Crystal record: In2AlSe4 (I-4)

In2AlSe4 was built from In2AlSe4 (I-42m) by rearranging the Al and In atoms into a pattern of space group I-4.

VASP relaxed the cell in r2SCAN, with PBE PAW potentials (Al, Se, In_d), a 450 eV cutoff, Gaussian smearing of 0.1 eV. A copy was also relaxed with PBEsol (GPAW) and the machine-learned potential PET-OMat-S.

Computing times, on virtual CPUs of a shared Intel Xeon server
Method | k-points | One run
r2SCAN (VASP) | 9×9×9 | not given
r2SCAN (GPAW) | 9×9×9 | 7 min on 6 CPUs
PBEsol (GPAW) | 9×9×9 | 3.3 min on 4 CPUs
MGGAC (VASP) | 9×9×9 | not given
PET-OMat-S | n/a | under 1 s on 1 CPU
One run is the wall time to compute the 7-atom cell from scratch, at fixed geometry with those k-points, plus any analysis of its bands, orbitals and charges, which differs between methods.

A machine-learned potential finds that this structure, once disturbed, distorts and gains at least 6 meV per atom. The density of states is a broadened average over interpolated bands, and can be 20% or more from the value at the Fermi level itself. The k-mesh alone can make changes of about 3% in the density of states, so its trend here is hardly resolved.

The crystal is tetragonal (I-4). Its primitive cell in extended XYZ format, in Å:
7
Lattice="-3.0672 -3.0672 5.4555 3.0672 3.0672 5.4555 -3.0672 3.0672 -5.4555" pbc="T T T"
In 0 0 0
In -3.067 0 2.728
Se 1.289 1.654 4.174
Se -1.654 1.289 6.737
Se -4.356 1.414 -1.282
Se -1.414 1.779 1.282
Al 0 3.067 2.728

At 0 K, PET-OMat-S finds almost no stiffness against one strain.

Method | Formation energy (eV/atom) | Volume per atom (Å³) | Density of states at E_F (states/eV per atom)
r2SCAN | −0.706 | 29.33 | 0.33
PBEsol | −0.525 | 28.22 | 0.33
PET-OMat-S | −0.586 | 30.52 | n/a

It has no band gap in r2SCAN, and the states at the Fermi level are mainly Se p and In s.